Relaxed structures: UOsB4

In UOsB4, every Os atom was replaced by Ru, W or Re. Each began in the structure of UOsB4, and the atoms and the lattice relaxed within its symmetry.

UOsB4 (Cmmm), relaxed in PBEsol (VASP):
{"group": "Cmmm", "cell": {"a": 7.284, "b": 9.358, "c": 3.499}, "sites": [["B", "4h", 0.119, 0.5, 0.5], ["B", "4j", 0, 0.0937, 0.5], ["B", "8q", 0.225, 0.1601, 0.5], ["Os", "4g", 0.1873, 0, 0], ["U", "4i", 0, 0.2997, 0]]}

UOsB4 (Cmmm), relaxed in r2SCAN (our DFT code):
{"group": "Cmmm", "cell": {"a": 7.305, "b": 9.39, "c": 3.528}, "sites": [["B", "4h", 0.1192, 0.5, 0.5], ["B", "4j", 0, 0.0933, 0.5], ["B", "8q", 0.2249, 0.1599, 0.5], ["Os", "4g", 0.1888, 0, 0], ["U", "4i", 0, 0.2996, 0]]}

URuB4 (Cmmm), relaxed in PBEsol (VASP):
{"group": "Cmmm", "cell": {"a": 7.267, "b": 9.336, "c": 3.476}, "sites": [["B", "4h", 0.1201, 0.5, 0.5], ["B", "4j", 0, 0.0932, 0.5], ["B", "8q", 0.2256, 0.1596, 0.5], ["Ru", "4g", 0.1843, 0, 0], ["U", "4i", 0, 0.3001, 0]]}

UWB4 (Cmmm), spin-polarized, relaxed in PBEsol (VASP):
{"group": "Cmmm", "cell": {"a": 7.316, "b": 9.327, "c": 3.603}, "sites": [["B", "4h", 0.1185, 0.5, 0.5], ["B", "4j", 0, 0.0939, 0.5], ["B", "8q", 0.2242, 0.1599, 0.5], ["U", "4i", 0, 0.3013, 0], ["W", "4g", 0.1819, 0, 0]]}

UWB4 (Cmmm), spin-polarized, relaxed in r2SCAN (our DFT code) (doubtful):
{"group": "Cmmm", "cell": {"a": 7.357, "b": 9.429, "c": 3.663}, "sites": [["B", "4h", 0.1211, 0.5, 0.5], ["B", "4j", 0, 0.0932, 0.5], ["B", "8q", 0.2246, 0.1587, 0.5], ["U", "4i", 0, 0.3005, 0], ["W", "4g", 0.1783, 0, 0]]}

UReB4 (Cmmm), relaxed in PBEsol (VASP):
{"group": "Cmmm", "cell": {"a": 7.258, "b": 9.291, "c": 3.571}, "sites": [["B", "4h", 0.1194, 0.5, 0.5], ["B", "4j", 0, 0.0933, 0.5], ["B", "8q", 0.2244, 0.1596, 0.5], ["Re", "4g", 0.187, 0, 0], ["U", "4i", 0, 0.3002, 0]]}
